Relaxed structures: Y6As2Sb3Bi

In Y6As2Sb3Bi, every Y atom was replaced by Tb or Lu. Each began in the structure of Y6As2Sb3Bi, and the atoms and the lattice relaxed within its symmetry.

Lu6As2Sb3Bi (C2/m), relaxed in PBEsol (VASP):
{"group": "C2/m", "cell": {"a": 18.172, "b": 4.154, "c": 8.377, "beta": 103.27}, "sites": [["As", "4i", 0.1685, 0.5, 0.3361], ["Bi", "2a", 0, 0, 0], ["Lu", "4i", 0.0081, 0.5, 0.2592], ["Lu", "4i", 0.1716, 0, 0.5742], ["Lu", "4i", 0.1716, 0, 0.0999], ["Sb", "2c", 0, 0, 0.5], ["Sb", "4i", 0.1624, 0.5, 0.8317]]}

Lu6As2Sb3Bi (C2/m), held on the lattice of Y6As2Sb3Bi, relaxed in r2SCAN (VASP):
{"group": "C2/m", "cell": {"a": 18.797, "b": 4.307, "c": 8.649, "beta": 103.29}, "sites": [["As", "4i", 0.1683, 0.5, 0.3366], ["Bi", "2a", 0, 0, 0], ["Lu", "4i", 0.0065, 0.5, 0.2585], ["Lu", "4i", 0.1707, 0, 0.0979], ["Lu", "4i", 0.1722, 0, 0.5752], ["Sb", "2c", 0, 0, 0.5], ["Sb", "4i", 0.1644, 0.5, 0.8316]]}

Lu6As2Sb3Bi (C2/m), held on the lattice of Y6As2Sb3Bi, relaxed in PBEsol (VASP):
{"group": "C2/m", "cell": {"a": 18.538, "b": 4.241, "c": 8.54, "beta": 103.3}, "sites": [["As", "4i", 0.1684, 0.5, 0.3364], ["Bi", "2a", 0, 0, 0], ["Lu", "4i", 0.0075, 0.5, 0.2593], ["Lu", "4i", 0.1716, 0, 0.0996], ["Lu", "4i", 0.172, 0, 0.5745], ["Sb", "2c", 0, 0, 0.5], ["Sb", "4i", 0.1631, 0.5, 0.8317]]}
